Monoclinic AgIrCuAl3 from first principles

This crystal was derived from RuIrCuAl3 (P2/m; itself made from Al2Cu by substitution) by replacing Ru by Ag.

How was it computed?
We optimised the atoms and lattice with plane-wave PBEsol in our DFT code, keeping the symmetry. For comparison we relaxed it with the machine-learned potential SevenNet-0.

Computing times, on virtual CPUs of a shared Intel Xeon server
Method | k-points | One run
PBEsol (our DFT code) | 8×8×7 | 69 s on 1 CPU
r2SCAN (our DFT code) | 8×8×7 | 83 s on 1 CPU
v2-sregTM (VASP) | 8×8×7 | not given
HSE06 (our DFT code) | 7×7×6 | 66 s on 4 CPUs
SevenNet-0 | n/a | under 1 s on 1 CPU
One run is the wall time to compute the 6-atom cell from scratch, at fixed geometry with those k-points, plus any analysis of its bands, orbitals and charges, which differs between methods.

The plasma energy is the unscreened one, from the bands' slopes on the Fermi surface, which was sampled on a fine grid of its own, and not on the k-mesh. It is not the plasmon's energy, which is shifted by transitions between bands. Among metals that have been measured, Drude fits to optical data mostly come within 10% of such values for simple and noble metals. They are up to about 40% lower for transition metals and their compounds, and lower still for strongly correlated ones. The mean over directions is a root mean square. Spin-orbit coupling can matter with Ir: in tests on metals with 5d elements, it lowered the plasma energy by 5% typically and 17% at most. The resistivity is only the part that phonons cause in a perfect, ordered crystal, by the Boltzmann equation with harmonic phonons and no thermal expansion. In tests, half of 74 compounds measured 1.1 to 2 times r2SCAN's value, or 1.2 to 2.1 times PBEsol's, in part from their defects. A quarter measured more, carbides often several times as much, and a few about a third less than was computed. Spin-orbit coupling is left out, and can matter with Ir: in tests with Ta, W, Re, Ir and Pt, leaving it out put the resistivity 4 to 36% low. The mean over directions is the inverse of the mean conductivity, and is near a polycrystal's value.

Where are the atoms?
{"space_group": "P2/m (No. 10)", "abc_angstrom": [5.065, 4.203, 5.317], "angles": [90, 117.33, 90], "sites": [["Al", "2n", 0.3975, 0.5, 0.2092], ["Al", "1c", 0, 0, 0.5], ["Cu", "1d", 0.5, 0, 0], ["Ag", "1a", 0, 0, 0], ["Ir", "1g", 0.5, 0, 0.5]]}

What is known of its stability?
At 0 K, PBEsol finds no imaginary vibration in a supercell of 72 atoms, though r2SCAN in our DFT code finds an imaginary vibration in a supercell of 72 atoms, which may only come from too few k-points.

What does the calculation predict?
Method | Formation energy (eV/atom) | Volume per atom (Å³) | Resistivity from phonons at 300 K (mean over directions), in μΩ cm | Drude plasma energy (mean over directions), in eV
PBEsol | −0.284 | 16.76 | 15.1 | 6.03
SevenNet-0 | −0.331 | 17.43 | n/a | n/a

It has no band gap in PBEsol. It has none in HSE06 either.